Computed properties of Sr2Ca2Mg2Sb3As (Cm)

Sr2Ca2Mg2Sb3As was modelled from SrCaMgP2 (Cmc21) by replacing 25% of the P by As in an ordered pattern, then replacing P by Sb.

We optimised the atoms and lattice with plane-wave HSE06 in our DFT code, keeping the symmetry. For comparison we relaxed it with r2SCAN (our DFT code) and the machine-learned potential MACE-MPA-0.

Computing times, on virtual CPUs of a shared Intel Xeon server
Method | k-points | One run
HSE06 (our DFT code) | 4×3×4 | 3.8 min on 2 CPUs
r2SCAN (our DFT code) | 6×4×6 | 2.5 min on 2 CPUs
r2SCAN+D3(BJ) (our DFT code) | 6×4×6 | 2.4 min on 2 CPUs
HISS (our DFT code) | 4×3×4 | 3.8 min on 2 CPUs
MACE-MPA-0 | n/a | under 1 s on 1 CPU
One run is the wall time to compute the 10-atom cell from scratch, at fixed geometry with those k-points, plus any analysis of its bands, orbitals and charges, which differs between methods. Semilocal runs correct the energies, forces and stresses of HSE06 (our DFT code) and HISS (our DFT code) for a coarse k-mesh, and a single run's time leaves them out.

Spin-orbit coupling is left out of the properties listed below, though the crystal holds Sb. The HSE06 k-mesh is coarse, which can put its gap about 0.05 eV off.

Band gap (eV): HSE06 gives 1.32, r2SCAN gives 1.13
Formation energy (eV/atom): HSE06 gives −1.098, r2SCAN gives −1.160, MACE-MPA-0 gives −0.949
Volume per atom (Å³): HSE06 gives 30.72, r2SCAN gives 30.73, MACE-MPA-0 gives 30.62
Bulk modulus (GPa): MACE-MPA-0 gives 35
Harmonic-mean electron mass (m_e): r2SCAN gives 0.310

In HSE06 the gap is indirect. SOGGA typically makes a semiconductor's gap 1.2 eV too narrow. SOGGA in the program VASP disagrees on the band gap, giving 0.38 eV. PBEsol in our DFT code disagrees on the band gap, giving 0.57 eV. Local-orbital PBEsol in the program CP2K has no result, as it failed a test of convergence.

At 0 K, HSE06 finds no imaginary vibration at the zone centre.

The crystal is monoclinic (Cm). Its primitive cell in extended XYZ format, in Å:
10
Lattice="0 4.6095 0 7.5441 0 -0.0336 0.0154 2.3047 -8.8345" pbc="T T T"
Mg 4.974 2.305 -1.684
Mg 1.192 4.609 -7.108
As 0.542 2.305 -5.903
Sb 4.19 4.609 -3.05
Sb 0.271 2.305 -1.093
Sb 4.072 4.609 -7.731
Ca 6.272 2.305 -8.287
Ca 2.429 4.609 -0.464
Sr 3.662 2.305 -5.314
Sr 0.03 4.609 -3.661